Relaxed structures: Li2MnO2F

Biaxial strain was applied to Li2MnO2F in the (001) plane. Positive strain is tensile. Indices refer to the conventional cell of the ordered crystal (Cc). The atoms and the rest of the lattice relaxed, so that the only stress is the imposed one.

Li2MnO2F (Cc), -2% biaxial strain in the (001) plane, spin-polarized, relaxed in PBEsol (VASP):
{"group": "Cc", "cell": {"a": 4.961, "b": 8.566, "c": 5.077, "beta": 109.71}, "sites": [["F", "4a", 0.2487, 0.4088, 0.9766], ["Li", "4a", 0.0041, 0.247, 0.7512], ["Li", "4a", 0.4842, 0.086, 0.7642], ["Mn", "4a", 0.0242, 0.0993, 0.2517], ["O", "4a", 0.2237, 0.0677, 0.9974], ["O", "4a", 0.266, 0.2598, 0.5094]]}

Li2MnO2F (Cc), -1% biaxial strain in the (001) plane, spin-polarized, relaxed in PBEsol (VASP):
{"group": "Cc", "cell": {"a": 5.012, "b": 8.654, "c": 5.065, "beta": 110.09}, "sites": [["F", "4a", 0.2503, 0.4088, 0.9746], ["Li", "4a", 0.0045, 0.247, 0.7522], ["Li", "4a", 0.4829, 0.0864, 0.7657], ["Mn", "4a", 0.0243, 0.0996, 0.2514], ["O", "4a", 0.2219, 0.0671, 0.9974], ["O", "4a", 0.267, 0.2597, 0.5091]]}

Li2MnO2F (Cc), +1% biaxial strain in the (001) plane, spin-polarized, relaxed in PBEsol (VASP):
{"group": "Cc", "cell": {"a": 5.113, "b": 8.828, "c": 5.043, "beta": 110.87}, "sites": [["F", "4a", 0.2463, 0.0914, 0.5299], ["Li", "4a", 0.02, 0.4128, 0.7311], ["Li", "4a", 0.4947, 0.2534, 0.7454], ["Mn", "4a", 0.4756, 0.3999, 0.2492], ["O", "4a", 0.2306, 0.2404, 0.9916], ["O", "4a", 0.2819, 0.4342, 0.5023]]}

Li2MnO2F (Cc), +2% biaxial strain in the (001) plane, spin-polarized, relaxed in PBEsol (VASP):
{"group": "Cc", "cell": {"a": 5.164, "b": 8.916, "c": 5.033, "beta": 111.27}, "sites": [["F", "4a", 0.2445, 0.0917, 0.5324], ["Li", "4a", 0.0217, 0.4123, 0.7294], ["Li", "4a", 0.4943, 0.2537, 0.744], ["Mn", "4a", 0.4757, 0.3997, 0.2496], ["O", "4a", 0.2293, 0.2405, 0.9921], ["O", "4a", 0.2838, 0.4349, 0.5021]]}

Li2MnO2F (Cc), +2% biaxial strain in the (001) plane, other dimensions held, spin-polarized, relaxed in PBEsol (VASP):
{"group": "Cc", "cell": {"a": 5.164, "b": 8.916, "c": 5.065, "beta": 110.85}, "sites": [["F", "4a", 0.2559, 0.4074, 0.9673], ["Li", "4a", 0.0072, 0.2452, 0.7573], ["Li", "4a", 0.4778, 0.0877, 0.7699], ["Mn", "4a", 0.024, 0.1006, 0.2501], ["O", "4a", 0.215, 0.0641, 0.9976], ["O", "4a", 0.2709, 0.2599, 0.5082]]}
